Crystal record: Fe3Nb3Si5Ge (Immm)

The starting structure is that of HfFeSi2 (Immm), with the Si on one of its sites replaced by Ge, and Hf replaced by Nb.

Method
VASP relaxed the atoms and the lattice in PBE, with PBE PAW potentials (Si, Fe_pv, Ge_d, Nb_pv), a 520 eV cutoff, Gaussian smearing of 0.1 eV and 5×5×5 k-points along the computed cell's own vectors. The spins are collinear and spin–orbit coupling is left out, so no moment has an orbital part. An atom's moment is the part within a sphere round it, so the atoms' moments needn't add up to the cell's.

Computing times, on virtual CPUs of a shared server
Method | k-points | Work | Runs | Total CPU time
PBE (VASP) | 5×5×5 | 1 cell of 24 atoms, relaxed | 5 | 8.5 h
A total includes any relaxation, mostly from another method's geometry, and further runs for band edges, spin states, other properties or references, whose cells and meshes can differ.

The PBE formation energy is against the pure elements, each relaxed by the same method, and has no fitted corrections. In a test on known compounds, such values lay typically 0.05 eV per atom from measured enthalpies, and over 0.18 in one case of ten. It doesn't show whether the crystal is stable against other compounds.

Structure
The crystal is orthorhombic (Immm). Its 24-atom cell in fractional coordinates:
a, b, c = 5.104, 7.61, 9.493 Å; α, β, γ = 113.63°, 105.59°, 90°
Si 0.8629 0.7069 0.7259
Si 0.1371 0.2931 0.2741
Si 0.1371 0.981 0.2741
Si 0.8629 0.019 0.7259
Si 0.2605 0 0
Si 0.7395 0 0
Si 0.7416 0.5 0
Si 0.2887 0.2887 0.5774
Si 0.2584 0.5 0
Si 0.7113 0.7113 0.4226
Fe 0 0.2476 0
Fe 0 0 0.5
Fe 0.5 0.5 0.5
Fe 0 0.5 0.5
Fe 0 0.7524 0
Fe 0.5 0 0.5
Ge 0.3004 0.8004 0.6008
Ge 0.6996 0.1996 0.3992
Nb 0.407 0.1694 0.814
Nb 0.593 0.8306 0.186
Nb 0.593 0.3553 0.186
Nb 0.407 0.6447 0.814
Nb 0.8607 0.3607 0.7214
Nb 0.1393 0.6393 0.2786

Spin moments in μB, in the same order of atoms:
PBE: 0.00 0.00 0.00 0.00 0.00 0.00 0.00 0.00 0.00 0.00 0.00 0.00 0.00 0.00 0.00 0.00 0.00 0.00 0.00 0.00 0.00 0.00 0.00 0.00

Results
Property | Method and value
Net spin moment of the 24-atom cell | PBE gives 0.00 μB
Formation energy | PBE gives −0.543 eV/atom
Volume | PBE gives 13.46 Å³ per atom

In PBE the state given has no atom with a moment of 0.1 μB or more, and no gap or one of under 0.1 eV. Its spins started with sizes of 3 μB on Fe. The crystal was first relaxed from a start with parallel spins, and two other patterns of signs were then tried at that geometry. Both ended with much the same moments as the first. An order that wasn't tried may lie lower. The relaxation kept the symmetry of the atoms and their starting spins. Any distortions of under 0.02 Å were then averaged out.